Relaxed structures: RbO3Cl

In RbO3Cl, every Rb atom was replaced by K or Cs. Each began in the structure of RbO3Cl, and the atoms and the lattice relaxed within its symmetry.

RbO3Cl (R3m), relaxed in WC (SIESTA):
{"group": "R3m", "cell": {"a": 5.973, "c": 8.156}, "sites": [["Cl", "3a", 0, 0, 0.489], ["O", "9b", 0.196, 0.392, 0.2272], ["Rb", "3a", 0, 0, 0.9534]]}

KO3Cl (R3m), relaxed in r2SCAN (VASP) (doubtful):
{"group": "R3m", "cell": {"a": 5.748, "c": 8.343}, "sites": [["Cl", "3a", 0, 0, 0.4874], ["K", "3a", 0, 0, 0.9693], ["O", "9b", 0.1946, 0.3892, 0.2224]]}

KO3Cl (R3m), relaxed in WC (SIESTA):
{"group": "R3m", "cell": {"a": 5.688, "c": 8.473}, "sites": [["Cl", "3a", 0, 0, 0.4867], ["K", "3a", 0, 0, 0.9708], ["O", "9b", 0.1892, 0.3784, 0.2222]]}

CsO3Cl (R3m), relaxed in r2SCAN (VASP):
{"group": "R3m", "cell": {"a": 6.416, "c": 8.174}, "sites": [["Cl", "3a", 0, 0, 0.4903], ["Cs", "3a", 0, 0, 0.9543], ["O", "9b", 0.2091, 0.4181, 0.2264]]}

CsO3Cl (R3m), relaxed in WC (SIESTA):
{"group": "R3m", "cell": {"a": 6.301, "c": 8.18}, "sites": [["Cl", "3a", 0, 0, 0.4909], ["Cs", "3a", 0, 0, 0.9476], ["O", "9b", 0.2029, 0.4059, 0.2285]]}

CsO3Cl (R3m), held on the lattice of RbO3Cl, relaxed in r2SCAN (VASP):
{"group": "R3m", "cell": {"a": 6.066, "c": 8.06}, "sites": [["Cl", "3a", 0, 0, 0.4902], ["Cs", "3a", 0, 0, 0.9502], ["O", "9b", 0.2024, 0.4047, 0.2279]]}

CsO3Cl (R3m), held on the lattice of RbO3Cl, relaxed in PBEsol (VASP):
{"group": "R3m", "cell": {"a": 6.01, "c": 8.28}, "sites": [["Cl", "3a", 0, 0, 0.491], ["Cs", "3a", 0, 0, 0.9517], ["O", "9b", 0.2002, 0.4004, 0.2271]]}

CsO3Cl (R3m), held on the lattice of RbO3Cl, relaxed in WC (SIESTA):
{"group": "R3m", "cell": {"a": 5.973, "c": 8.155}, "sites": [["Cl", "3a", 0, 0, 0.4905], ["Cs", "3a", 0, 0, 0.9469], ["O", "9b", 0.1963, 0.3927, 0.2289]]}
